Relaxed structures from a DFT study of As on O's site in MgO (Fm-3m); neutral

They can include metastable forms, forms that only their symmetry keeps from distorting, and reference structures, such as a clean host or a free molecule. Many lattices were held, and may come from another functional.

A supercell with the defect (1 As, 32 Mg and 31 O atoms, net moment 1 μB), relaxed in r2SCAN:
64
Lattice="0 8.3859 0 -8.3859 0 0 0 0 8.3859" pbc="T T T"
Mg -8.373 4.18 0.015
Mg -4.184 4.196 0
O -2.086 4.195 0.001
O -0.002 6.279 0
Mg -0.003 8.377 -0.001
As -6.291 2.098 2.098
Mg -3.991 2.14 2.054
O -2.098 2.098 2.097
Mg -0.205 2.055 2.14
Mg -2.086 4.242 2.1
O -0.03 4.223 2.107
O -4.119 4.27 2.097
Mg -6.248 4.398 2.14
O -6.291 6.291 2.097
Mg -4.147 6.303 2.094
O -2.098 6.291 2.097
Mg -0.049 6.278 2.1
Mg -6.333 8.184 2.054
Mg -2.111 8.339 2.094
O -0.077 8.312 2.097
O -4.166 8.358 2.087
Mg -4.209 0.016 4.179
O -2.11 0.001 4.194
Mg -0.011 0 4.195
O -4.166 2.108 4.222
Mg -2.111 2.101 4.242
Mg -4.193 4.205 4.195
O -2.098 4.202 4.201
Mg -0.003 4.196 4.204
Mg -6.294 6.303 4.242
O -4.194 6.303 4.194
Mg -2.102 6.296 4.204
O -0.009 6.291 4.201
O -6.3 8.359 4.222
O -0.077 2.098 4.269
O -6.291 4.27 4.269
Mg -6.334 2.141 4.397
O -4.194 0.001 6.278
O -6.291 2.098 6.29
Mg -4.147 2.101 6.278
O -2.098 2.098 6.29
Mg -0.049 2.095 6.303
Mg -6.288 4.242 6.303
O -4.187 4.202 6.29
Mg -2.093 4.205 6.295
O -0.002 4.195 6.302
O -6.291 6.291 6.29
Mg -4.183 6.295 6.286
O -2.098 6.291 6.29
Mg -0.012 6.287 6.295
Mg -6.294 8.339 6.278
Mg -2.102 8.377 6.286
O -0.009 8.38 6.29
Mg -6.248 2.055 8.183
O -4.119 2.098 8.311
Mg -2.086 2.095 8.339
Mg -6.288 6.278 8.339
O -6.291 8.312 8.311
Mg -4.193 0 8.376
O -0.03 2.088 8.358
O -6.281 4.223 8.358
O -4.187 6.291 8.379
Mg -2.093 6.286 8.376
O -2.098 8.38 8.379

A supercell with the defect (1 As, 108 Mg and 107 O atoms, net moment 1 μB), relaxed in r2SCAN:
216
Lattice="0 12.5789 0 -12.5789 0 0 0 0 12.5789" pbc="T T T"
Mg -12.564 4.178 0.016
O -2.1 4.192 0.001
O 0.001 6.293 0.001
As -10.483 2.097 2.097
Mg -8.154 2.14 2.053
O -6.221 2.103 2.09
Mg -4.193 2.097 2.097
O -2.166 2.09 2.103
Mg -0.233 2.053 2.141
Mg -6.249 4.24 2.096
O -4.188 4.207 2.098
Mg -2.12 4.22 2.102
O -0.04 4.232 2.107
O -8.296 4.283 2.097
Mg -10.439 4.426 2.14
Mg -8.339 6.33 2.097
O -6.261 6.318 2.097
Mg -4.189 6.305 2.098
O -2.109 6.302 2.099
Mg -0.027 6.313 2.101
O -10.476 6.359 2.103
Mg -10.483 8.386 2.097
O -8.372 8.391 2.096
Mg -6.274 8.391 2.096
O -4.193 8.386 2.097
Mg -2.112 8.382 2.097
O -0.015 8.381 2.098
O -10.49 10.414 2.09
Mg -0.047 10.442 2.096
Mg -8.36 10.459 2.092
O -6.277 10.47 2.094
Mg -4.198 10.467 2.096
O -2.126 10.454 2.097
Mg -10.527 12.346 2.053
O -8.347 12.54 2.086
Mg -2.137 12.532 2.097
O -0.09 12.489 2.097
Mg -6.266 12.552 2.092
O -4.198 12.565 2.095
Mg -8.402 0.016 4.178
O -6.287 0.002 4.192
O -8.347 2.107 4.233
Mg -6.266 2.102 4.22
O -4.198 2.098 4.207
Mg -2.137 2.096 4.241
Mg -8.382 4.203 4.198
O -6.275 4.203 4.201
Mg -4.193 4.204 4.204
O -2.111 4.201 4.202
Mg -0.005 4.198 4.203
Mg -10.482 6.33 4.24
O -8.377 6.311 4.203
Mg -6.283 6.3 4.202
O -4.193 6.297 4.2
Mg -2.102 6.295 4.204
O -0.008 6.304 4.202
O -10.484 8.391 4.207
Mg -8.379 8.392 4.201
O -6.286 8.392 4.198
Mg -4.195 8.389 4.199
O -2.104 8.386 4.2
Mg -0.011 8.386 4.203
Mg -10.488 10.459 4.22
O -8.388 10.479 4.192
Mg -6.291 10.484 4.197
O -4.199 10.479 4.197
Mg -2.107 10.476 4.202
O -0.01 10.468 4.201
O -10.493 12.539 4.233
Mg -4.199 12.572 4.2
O -2.118 12.57 4.202
Mg -0.01 12.575 4.198
O -0.09 2.097 4.283
O -10.483 4.283 4.283
Mg -10.526 2.14 4.426
O -8.387 0.002 6.293
Mg -8.359 2.102 6.313
O -6.277 2.1 6.302
Mg -4.198 2.098 6.305
O -2.125 2.097 6.319
Mg -0.047 2.098 6.33
Mg -10.484 4.24 6.33
O -8.378 4.203 6.304
Mg -6.284 4.204 6.295
O -4.194 4.2 6.297
Mg -2.103 4.202 6.3
O -0.01 4.203 6.311
O -10.483 6.319 6.319
Mg -8.378 6.3 6.296
O -6.285 6.297 6.294
Mg -4.193 6.295 6.295
O -2.101 6.294 6.297
Mg -0.009 6.297 6.3
Mg -10.484 8.391 6.305
O -8.382 8.392 6.293
Mg -6.288 8.39 6.292
O -4.195 8.388 6.293
Mg -2.102 8.386 6.295
O -0.007 8.387 6.297
O -10.485 10.47 6.302
Mg -8.382 10.484 6.288
O -6.291 10.483 6.289
Mg -4.197 10.481 6.292
O -2.104 10.479 6.294
Mg -0.011 10.478 6.295
Mg -10.487 12.552 6.314
Mg -6.291 12.576 6.288
O -4.199 12.575 6.293
Mg -2.107 12.571 6.296
O -0.01 12.571 6.304
O -10.489 2.103 6.359
Mg -10.483 2.097 8.386
O -8.372 2.098 8.381
Mg -6.274 2.098 8.382
O -4.193 2.097 8.386
Mg -2.112 2.096 8.391
O -0.014 2.096 8.391
O -10.481 4.207 8.391
Mg -8.376 4.204 8.386
O -6.282 4.2 8.386
Mg -4.191 4.2 8.388
O -2.101 4.198 8.392
Mg -0.008 4.201 8.392
Mg -10.482 6.305 8.391
O -8.38 6.297 8.387
Mg -6.284 6.295 8.386
O -4.192 6.294 8.388
Mg -2.099 6.292 8.39
O -0.005 6.294 8.392
O -10.483 8.386 8.386
Mg -8.38 8.388 8.384
O -6.286 8.388 8.385
Mg -4.193 8.386 8.386
O -2.101 8.385 8.388
Mg -0.007 8.384 8.388
Mg -10.484 10.467 8.381
O -8.382 10.479 8.38
Mg -6.288 10.481 8.382
O -4.195 10.479 8.384
Mg -2.102 10.478 8.386
O -0.007 10.475 8.385
O -10.484 12.565 8.381
Mg -8.379 12.572 8.38
O -6.286 12.575 8.38
Mg -4.196 12.573 8.384
O -2.104 12.573 8.387
Mg -0.011 12.569 8.386
O -10.476 2.09 10.413
Mg -8.339 2.096 10.442
Mg -10.482 12.532 10.442
O -6.261 2.097 10.454
Mg -4.189 2.096 10.467
O -2.109 2.094 10.47
Mg -0.027 2.092 10.459
Mg -10.478 4.22 10.459
O -8.377 4.201 10.468
Mg -6.279 4.202 10.476
O -4.187 4.198 10.479
Mg -2.095 4.197 10.484
O 0.001 4.192 10.479
O -10.48 6.302 10.47
Mg -8.376 6.295 10.477
O -6.283 6.294 10.479
Mg -4.189 6.292 10.481
O -2.096 6.289 10.483
Mg -0.004 6.288 10.484
Mg -10.482 8.381 10.467
O -8.38 8.386 10.475
Mg -6.285 8.386 10.477
O -4.192 8.385 10.479
Mg -2.099 8.382 10.48
O -0.005 8.38 10.479
O -10.483 10.454 10.454
Mg -8.378 10.476 10.472
O -6.286 10.478 10.476
Mg -4.194 10.477 10.477
O -2.101 10.476 10.478
Mg -0.009 10.473 10.476
O -8.377 12.57 10.462
Mg -6.283 12.571 10.472
O -4.193 12.573 10.475
Mg -2.102 12.569 10.477
O -0.008 12.57 10.468
Mg -10.439 2.053 12.346
O -8.296 2.097 12.489
Mg -6.249 2.098 12.532
O -0.039 2.086 12.54
O -10.473 4.233 12.539
Mg -10.484 10.442 12.532
O -10.483 12.489 12.489
O -4.188 2.096 12.565
Mg -2.12 2.092 12.552
Mg -8.377 4.198 12.575
O -6.269 4.203 12.57
Mg -4.187 4.201 12.572
Mg -10.478 6.313 12.552
O -8.377 6.304 12.571
Mg -6.28 6.296 12.571
O -4.187 6.293 12.575
Mg -2.095 6.288 12.575
O -10.482 8.381 12.565
Mg -8.376 8.386 12.569
O -6.283 8.387 12.573
Mg -4.191 8.384 12.573
O -2.101 8.38 12.575
Mg -0.008 8.38 12.571
O -8.379 10.468 12.57
Mg -6.285 10.477 12.569
O -4.194 10.475 12.572
Mg -2.104 10.473 12.57
O -0.01 10.462 12.569
Mg -8.382 12.575 12.569
O -6.275 12.571 12.57
Mg -4.193 12.569 12.569
O -2.111 12.57 12.571
Mg -0.005 12.57 12.574

A supercell with the defect (1 As, 32 Mg and 31 O atoms, net moment 1 μB), relaxed in HSE06 with r2SCAN's correction to the forces for the k-mesh:
64
Lattice="0 8.3936 0 -8.3936 0 0 0 0 8.3936" pbc="T T T"
Mg -8.38 4.183 0.016
Mg -4.189 4.199 0
O -2.088 4.198 0
O -0.002 6.285 0
Mg -0.003 8.386 0
As -6.297 2.099 2.1
Mg -3.992 2.144 2.055
O -2.1 2.1 2.099
Mg -0.208 2.056 2.143
Mg -2.088 4.248 2.102
O -0.029 4.226 2.109
O -4.123 4.273 2.099
Mg -6.253 4.405 2.143
O -6.296 6.296 2.099
Mg -4.148 6.309 2.096
O -2.1 6.296 2.099
Mg -0.051 6.284 2.102
Mg -6.34 8.188 2.055
Mg -2.112 8.345 2.096
O -0.076 8.32 2.099
O -4.171 8.367 2.089
Mg -4.214 0.017 4.182
O -2.112 0.001 4.198
Mg -0.01 0 4.199
O -4.171 2.11 4.225
Mg -2.112 2.103 4.247
Mg -4.197 4.207 4.199
O -2.1 4.206 4.205
Mg -0.003 4.199 4.206
Mg -6.299 6.309 4.247
O -4.198 6.308 4.198
Mg -2.104 6.301 4.209
O -0.009 6.297 4.205
O -6.307 8.368 4.225
O -0.076 2.1 4.273
O -6.297 4.273 4.272
Mg -6.341 2.144 4.404
O -4.198 0.001 6.284
O -6.296 2.1 6.296
Mg -4.148 2.103 6.284
O -2.1 2.1 6.296
Mg -0.051 2.097 6.308
Mg -6.294 4.248 6.308
O -4.191 4.206 6.296
Mg -2.095 4.21 6.3
O -0.002 4.198 6.308
O -6.297 6.296 6.296
Mg -4.187 6.301 6.291
O -2.1 6.297 6.296
Mg -0.013 6.292 6.3
Mg -6.299 8.345 6.284
Mg -2.104 8.384 6.291
O -0.009 8.388 6.296
Mg -6.253 2.056 8.188
O -4.123 2.1 8.32
Mg -2.087 2.097 8.345
Mg -6.294 6.284 8.345
O -6.297 8.32 8.32
Mg -4.197 0 8.386
O -0.029 2.09 8.367
O -6.287 4.226 8.367
O -4.191 6.297 8.387
Mg -2.095 6.292 8.383
O -2.1 8.388 8.387

A supercell with the defect (1 As, 32 Mg and 31 O atoms, net moment 1 μB), relaxed in PBEsol with r2SCAN's correction to the forces for the k-mesh:
64
Lattice="0 8.4158 0 -8.4158 0 0 0 0 8.4158" pbc="T T T"
Mg -8.401 4.194 0.016
Mg -4.201 4.21 0
O -2.093 4.209 0.001
O -0.001 6.301 0.001
Mg -0.001 8.409 0.001
As -6.313 2.105 2.105
Mg -4.005 2.149 2.061
O -2.105 2.105 2.105
Mg -0.206 2.063 2.148
O -0.03 4.237 2.114
O -4.135 4.283 2.104
Mg -2.094 4.258 2.108
Mg -6.27 4.413 2.147
O -6.313 6.313 2.105
Mg -4.161 6.324 2.102
O -2.105 6.313 2.105
Mg -0.05 6.302 2.108
Mg -6.356 8.212 2.062
O -0.076 8.343 2.105
O -4.181 8.39 2.095
Mg -2.116 8.368 2.102
Mg -4.226 0.017 4.193
O -2.117 0.002 4.208
Mg -0.01 0.001 4.209
O -4.182 2.115 4.236
Mg -4.21 4.218 4.209
O -2.105 4.216 4.216
Mg -0.001 4.209 4.217
O -4.209 6.325 4.208
Mg -2.11 6.318 4.219
O -0.009 6.313 4.216
O -6.323 8.389 4.237
Mg -2.117 2.108 4.257
O -0.076 2.105 4.283
O -6.313 4.284 4.283
Mg -6.316 6.324 4.258
Mg -6.357 2.148 4.413
O -4.209 0.002 6.301
O -6.313 2.105 6.313
Mg -4.161 2.108 6.301
O -2.105 2.105 6.313
Mg -0.05 2.102 6.324
O -4.202 4.216 6.312
Mg -2.101 4.22 6.317
O -0.001 4.209 6.325
Mg -6.31 4.258 6.324
O -6.313 6.313 6.313
Mg -4.199 6.318 6.308
O -2.105 6.313 6.313
Mg -0.012 6.309 6.317
Mg -6.316 8.368 6.302
Mg -2.11 8.406 6.308
O -0.009 8.41 6.313
Mg -6.27 2.064 8.212
O -4.135 2.106 8.342
O -6.313 8.342 8.342
Mg -4.209 0.001 8.408
Mg -2.094 2.102 8.368
O -0.029 2.096 8.389
O -6.304 4.238 8.388
Mg -6.31 6.302 8.368
O -4.202 6.313 8.41
Mg -2.101 6.309 8.406
O -2.105 8.41 8.41
